Relaxed structures: TiPtSi

One point defect at a time was put into TiPtSi: Ti-on-Si antisite; Li interstitial. The perfect cell has 24 atoms. Its lattice was held, and the atoms relaxed.

A neutral Ti-on-Si antisite in TiPtSi (Pnma), 24-atom cell, relaxed in r2SCAN:
24
Lattice="-6.3523 3.7921 0 6.3523 3.7921 0 0 -3.7921 -7.3463" pbc="T T T"
Pt -2.241 0.948 -6.877
Pt 4.122 0.948 -6.87
Si -4.667 0.948 -6.426
Si 1.635 0.948 -6.429
Ti -0.147 -1.015 -6.104
Ti -0.147 2.911 -6.104
Ti 2.966 2.811 -4.939
Ti -3.386 2.877 -4.939
Ti -1.484 0.948 -4.602
Si 4.811 0.948 -4.591
Pt 0.929 4.74 -4.164
Pt 0.992 0.948 -4.132
Pt -0.935 -0.99 -3.192
Pt -0.935 2.886 -3.192
Si -4.831 2.834 -2.749
Si 1.521 2.855 -2.749
Ti -3.044 0.948 -2.384
Ti 3.355 0.948 -2.396
Ti 0.169 0.948 -1.282
Ti 0.164 4.74 -1.227
Si -1.65 2.841 -0.92
Si 4.702 2.847 -0.92
Pt -4.126 2.845 -0.483
Pt 2.226 2.843 -0.483

A neutral Ti-on-Si antisite in TiPtSi (Pnma), 24-atom cell, relaxed in PBEsol:
24
Lattice="-6.3018 3.7797 0 6.3018 3.7797 0 0 -3.7797 -7.3258" pbc="T T T"
Pt -2.224 0.945 -6.876
Pt 4.095 0.945 -6.86
Si -4.644 0.945 -6.401
Si 1.62 0.945 -6.407
Ti -0.153 -0.993 -6.072
Ti -0.153 2.882 -6.072
Ti 2.939 2.793 -4.934
Ti -3.363 2.876 -4.934
Ti -1.501 0.945 -4.6
Si 4.771 0.945 -4.58
Pt 0.973 0.945 -4.113
Pt 0.928 4.725 -4.138
Pt -0.927 -0.981 -3.191
Pt -0.927 2.871 -3.191
Si -4.781 2.826 -2.739
Si 1.52 2.843 -2.739
Ti -3.009 0.945 -2.366
Ti 3.332 0.945 -2.39
Ti 0.177 0.945 -1.284
Ti 0.17 4.725 -1.238
Si -1.628 2.831 -0.921
Si 4.674 2.838 -0.921
Pt -4.096 2.836 -0.471
Pt 2.206 2.834 -0.471

A neutral Li interstitial in TiPtSi (Pnma), 24-atom cell, spin-polarized, relaxed in r2SCAN:
25
Lattice="-6.3523 3.7921 0 6.3523 3.7921 0 0 -3.7921 -7.3463" pbc="T T T"
Pt -2.19 0.948 -6.912
Pt 4.06 0.948 -6.763
Si -4.773 0.948 -6.483
Si 1.557 0.948 -6.485
Ti -0.183 -0.955 -6.07
Ti -0.183 2.851 -6.07
Ti -3.339 2.559 -4.971
Ti 3.013 3.13 -4.971
Si -1.5 0.948 -4.576
Li 2.877 0.948 -4.638
Si 4.962 0.948 -4.549
Pt 0.822 0.948 -4.123
Pt 0.946 4.74 -4.122
Pt -0.939 -0.944 -3.149
Pt -0.939 2.84 -3.149
Si 1.572 2.822 -2.767
Si -4.78 2.867 -2.767
Ti -3.008 0.948 -2.377
Ti 3.409 0.948 -2.295
Ti 0.138 0.948 -1.264
Ti 0.157 4.74 -1.3
Si -1.639 2.801 -0.881
Si 4.713 2.887 -0.881
Pt -4.116 2.845 -0.477
Pt 2.237 2.843 -0.477

A neutral Li interstitial in TiPtSi (Pnma), 24-atom cell, spin-polarized, relaxed in PBEsol:
25
Lattice="-6.3018 3.7797 0 6.3018 3.7797 0 0 -3.7797 -7.3258" pbc="T T T"
Pt -2.173 0.945 -6.905
Pt 4.025 0.945 -6.75
Si -4.739 0.945 -6.456
Si 1.53 0.945 -6.462
Ti -0.189 -0.953 -6.041
Ti -0.189 2.843 -6.041
Ti -3.317 2.557 -4.969
Ti 2.985 3.113 -4.969
Si -1.503 0.945 -4.571
Li 2.854 0.945 -4.63
Si 4.924 0.945 -4.538
Pt 0.811 0.945 -4.103
Pt 0.947 4.725 -4.098
Pt -0.931 -0.939 -3.147
Pt -0.931 2.829 -3.147
Si 1.571 2.811 -2.757
Si -4.731 2.858 -2.757
Ti -2.975 0.945 -2.367
Ti 3.379 0.945 -2.289
Ti 0.148 0.945 -1.265
Ti 0.163 4.725 -1.306
Si -1.619 2.79 -0.88
Si 4.683 2.879 -0.88
Pt -4.087 2.834 -0.466
Pt 2.215 2.836 -0.466
